Relaxed structures: Cd2SSe

The amount of As in strained Cd2SSe was varied, by putting it in place of one Se atom in cells of 36 and 16 atoms. In each cell the atoms and the lattice normal to the strained plane relaxed.

Cd2SSe (P3m1), under -2.4% of biaxial strain in the (0001) plane, relaxed in PBE (VASP):
{"group": "P3m1", "cell": {"a": 4.188, "c": 7.15}, "sites": [["Cd", "1a", 0, 0, 0.5155], ["Cd", "1c", "2/3", "1/3", 0.9943], ["S", "1a", 0, 0, 0.8734], ["Se", "1c", "2/3", "1/3", 0.3685]]}

As substituting for Se in Cd2SSe (P3m1), under -2.4% of biaxial strain in the (0001) plane, 11.1% As, spin-polarized, relaxed in PBE (VASP):
{"group": "R3m", "cell": {"a": 12.563, "c": 21.508}, "sites": [["As", "3a", 0, 0, 0.1006], ["Cd", "3a", 0, 0, 0.2217], ["Cd", "3a", 0, 0, 0.559], ["Cd", "3a", 0, 0, 0.8904], ["Cd", "9b", 0.1079, 0.2157, 0.0486], ["Cd", "9b", 0.1101, 0.555, 0.3842], ["Cd", "9b", 0.1109, 0.2218, 0.3842], ["Cd", "18c", 0.0003, 0.335, 0.8909], ["S", "9b", 0.1102, 0.5551, 0.5963], ["S", "9b", 0.1105, 0.5552, 0.2649], ["S", "9b", 0.1109, 0.2219, 0.2658], ["Se", "3a", 0, 0, 0.4341], ["Se", "3a", 0, 0, 0.7656], ["Se", "18c", 0.0005, 0.3353, 0.766]]}

As substituting for Se in Cd2SSe (P3m1), under -2.4% of biaxial strain in the (0001) plane, 25% As, relaxed in PBE (VASP):
16
Lattice="-4.1878 -0.0001 7.1972 4.1878 -0.0001 7.1972 -4.1878 7.2534 -0.0001" pbc="T T T"
Se -2.094 1.18 2.659
Se -4.223 4.842 2.654
Cd 0.065 0.028 3.73
Cd -2.094 3.633 3.653
S -2.094 3.63 6.223
S -4.191 7.248 6.28
Cd -2.094 1.226 7.181
Cd 2.094 1.191 7.159
Cd -4.16 4.836 7.151
Cd -0.028 4.836 7.151
As -2.094 1.227 9.796
Se -4.152 4.841 9.851
Cd -0.065 0.028 10.927
Cd -2.094 3.562 10.977
S -2.094 3.633 13.531
S -4.184 7.248 13.478
